Relaxed structures: In5P3As2

Films of In5P3As2 with (100) faces were cut to different thicknesses. Each has the bulk's composition, and bare surfaces. Indices refer to the conventional cell of the ordered crystal (Imm2). On the cubic axes of the simpler crystal in which P and As aren't told apart, (100) is of the type {110}. The in-plane lattice was held at the bulk's, and all atoms relaxed.

In5P3As2 (Imm2), relaxed in PBE (GPAW):
{"group": "Imm2", "cell": {"a": 4.269, "b": 21.357, "c": 6.03}, "sites": [["As", "4d", 0, 0.3013, 0.2495], ["In", "2a", 0, 0, 0.9938], ["In", "4d", 0, 0.1966, 0.0095], ["In", "4d", 0, 0.403, 0.9939], ["P", "2b", 0, 0.5, 0.2496], ["P", "4d", 0, 0.097, 0.2504]]}

The (100) surface of In5P3As2 (Imm2), 4.3 Å film, relaxed in PBE (GPAW):
20
Lattice="6.0301 0 0 0 21.3564 0 0 0 15.1394" pbc="T T F"
As 1.721 4.285 6.137
As 1.721 17.072 6.137
P 1.735 0 6.275
P 1.73 8.57 6.346
P 1.73 12.787 6.346
In 2.806 2.116 7.199
In 2.806 19.241 7.199
In 2.784 6.438 7.262
In 2.798 10.678 7.29
In 2.784 14.919 7.262
In 5.813 0 7.849
In 5.799 4.241 7.877
In 5.821 8.563 7.94
In 5.821 12.794 7.94
In 5.799 17.116 7.877
P 4.745 2.108 8.793
P 4.745 19.248 8.793
P 4.75 10.678 8.864
As 4.736 6.393 9.002
As 4.736 14.963 9.002

The (100) surface of In5P3As2 (Imm2), 6.4 Å film, relaxed in PBE (GPAW):
30
Lattice="6.0301 0 0 0 21.3564 0 0 0 17.2789" pbc="T T F"
As 1.457 4.245 6.191
As 1.457 17.111 6.191
P 1.514 0 6.332
P 1.494 8.594 6.312
P 1.494 12.763 6.312
In 2.757 6.452 6.845
In 2.757 14.905 6.845
In 2.835 2.1 6.882
In 2.828 10.678 6.885
In 2.835 19.256 6.882
In 0.259 0 8.639
P 4.733 2.104 8.639
In 0.252 4.207 8.639
As 4.734 6.415 8.639
In 0.279 8.602 8.639
P 4.731 10.678 8.639
In 0.279 12.755 8.639
As 4.734 14.941 8.639
In 0.252 17.149 8.639
P 4.733 19.253 8.639
In 2.835 2.1 10.397
In 2.757 6.452 10.434
In 2.828 10.678 10.394
In 2.757 14.905 10.434
In 2.835 19.256 10.397
P 1.514 0 10.947
P 1.494 8.594 10.967
P 1.494 12.763 10.967
As 1.457 4.245 11.088
As 1.457 17.111 11.088

The (100) surface of In5P3As2 (Imm2), 8.6 Å film, relaxed in PBE (GPAW):
40
Lattice="6.0301 0 0 0 21.3564 0 0 0 19.4183" pbc="T T F"
As 1.476 4.247 6.144
As 1.476 17.109 6.144
P 1.515 0 6.315
P 1.498 8.604 6.315
P 1.498 12.752 6.315
In 2.77 2.104 7.002
In 2.694 6.453 6.965
In 2.782 10.678 7.036
In 2.694 14.903 6.965
In 2.77 19.253 7.002
In 0.152 0 8.503
In 0.116 4.215 8.458
In 0.173 8.595 8.528
In 0.173 12.761 8.528
In 0.116 17.142 8.458
P 4.667 2.1 8.7
As 4.658 6.421 8.714
P 4.673 10.678 8.739
As 4.658 14.935 8.714
P 4.667 19.257 8.7
P 1.658 0 10.68
As 1.643 4.257 10.705
P 1.652 8.579 10.718
P 1.652 12.778 10.718
As 1.643 17.1 10.705
In 3.188 2.083 10.89
In 3.167 10.678 10.916
In 3.188 19.273 10.89
In 3.131 6.463 10.96
In 3.131 14.893 10.96
In 5.797 0 12.383
In 5.785 8.575 12.416
In 5.785 12.782 12.416
In 5.709 4.225 12.454
In 5.709 17.131 12.454
P 4.513 2.074 13.103
P 4.53 10.678 13.104
P 4.513 19.282 13.103
As 4.491 6.431 13.275
As 4.491 14.926 13.275
